Trigonal In2Ga3AuSb6 from first principles

In2Ga3AuSb6 was modelled from In2Ga3AlSb6 (P3m1; itself made from GaSb by substitution) by replacing Al by Au.

How was it computed?
VASP relaxed the cell in LDA, with PBE PAW potentials (Ga_d, In_d, Sb, Au), a 520 eV cutoff, Gaussian smearing of 0.1 eV. A copy was also relaxed with the machine-learned potential PET-MAD-S 1.6.

Computing times, on virtual CPUs of a shared server
Method | k-points | One run
LDA (VASP) | 9×9×2 | 2.8 min on 4 CPUs
r2SCAN+D3(BJ) (VASP) | 9×9×2 | 22 min on 8 CPUs
HSE06 (VASP) | 5×5×1 | 6.3 min on 16 CPUs
PET-MAD-S 1.6 | n/a | under 1 s on 1 CPU
One run is the wall time to compute the 12-atom cell from scratch, at fixed geometry with those k-points, plus any analysis of its bands, orbitals and charges, which differs between methods.

The density of states is a broadened average over interpolated bands, and can be 20% or more from the value at the Fermi level itself.

Where are the atoms?
The crystal is trigonal (P3m1). Its primitive cell in extended XYZ format, in Å:
12
Lattice="4.3639 0 0 -2.1819 -3.7792 0 0 0 -21.6137" pbc="T T T"
Au 0 0 -10.844
Ga 0 0 -0.067
Ga 0 -2.519 -14.329
Ga 0 -2.519 -3.539
In 2.182 -1.26 -18.049
In 2.182 -1.26 -7.259
Sb 2.182 -1.26 -20.837
Sb 0 -2.519 -16.959
Sb 0 0 -13.5
Sb 2.182 -1.26 -10.043
Sb 0 -2.519 -6.158
Sb 0 0 -2.696

What does the calculation predict?
Property | Method and value
Formation energy (eV/atom) | LDA gives −0.027, PET-MAD-S 1.6 gives −0.139
Volume per atom (Å³) | LDA gives 29.70, PET-MAD-S 1.6 gives 30.87
Bulk modulus (GPa) | PET-MAD-S 1.6 gives 48
Density of states within 0.4 eV of E_F (states/eV per atom) | LDA gives 0.28

It has no band gap in LDA.

What is known of its stability?
At 0 K, PET-MAD-S 1.6 finds no imaginary vibration in a supercell of 48 atoms.